Relaxed structures: Zn4SeTe3

One point defect at a time was put into Zn4SeTe3: Se vacancy; Zn vacancy (next to 4 Te). The perfect cell has 32 atoms. Its lattice was held, and the atoms relaxed.

A neutral Se vacancy in Zn4SeTe3 (P-4m2), 32-atom cell, relaxed in PBEsol (VASP):
{"group": "C2", "cell": {"a": 11.952, "b": 11.952, "c": 13.293, "beta": 116.71}, "sites": [["Se", "2a", 0, 0.2488, 0], ["Se", "4c", 0.2365, 0.9935, 0.9952], ["Te", "2b", 0, 0.0048, 0.5], ["Te", "2b", 0, 0.5035, 0.5], ["Te", "4c", 0.12, 0.0039, 0.2381], ["Te", "4c", 0.1209, 0.4992, 0.2409], ["Te", "4c", 0.1272, 0.7565, 0.7544], ["Te", "4c", 0.1597, 0.2621, 0.777], ["Te", "4c", 0.2407, 0.2542, 0.496], ["Zn", "4c", 0.0433, 0.3736, 0.3613], ["Zn", "4c", 0.0701, 0.8819, 0.3746], ["Zn", "4c", 0.0706, 0.1321, 0.8804], ["Zn", "4c", 0.0946, 0.5921, 0.8618], ["Zn", "4c", 0.1116, 0.8656, 0.0704], ["Zn", "4c", 0.1771, 0.3747, 0.1067], ["Zn", "4c", 0.1893, 0.1317, 0.6334], ["Zn", "4c", 0.1924, 0.6279, 0.628]]}

A neutral Zn vacancy (next to 4 Te) in Zn4SeTe3 (P-4m2), 32-atom cell, spin-polarized, relaxed in PBEsol (VASP):
{"group": "Imm2", "cell": {"a": 8.451, "b": 8.451, "c": 23.749}, "sites": [["Se", "4c", 0.2482, 0, 0.4986], ["Se", "4c", 0.2487, 0.5, 0.4997], ["Te", "4c", 0.2308, 0.5, 0.2557], ["Te", "4c", 0.2474, 0, 0.2503], ["Te", "4d", 0, 0.2481, 0.8794], ["Te", "4d", 0, 0.2482, 0.622], ["Te", "4d", 0, 0.2506, 0.1206], ["Te", "4d", 0, 0.2704, 0.3736], ["Zn", "2a", 0, 0, 0.0549], ["Zn", "2a", 0, 0, 0.3192], ["Zn", "2a", 0, 0, 0.5552], ["Zn", "2a", 0, 0, 0.8119], ["Zn", "2b", 0, 0.5, 0.0542], ["Zn", "2b", 0, 0.5, 0.5566], ["Zn", "2b", 0, 0.5, 0.8151], ["Zn", "8e", 0.241, 0.2505, 0.4421], ["Zn", "8e", 0.2491, 0.2588, 0.1875]]}
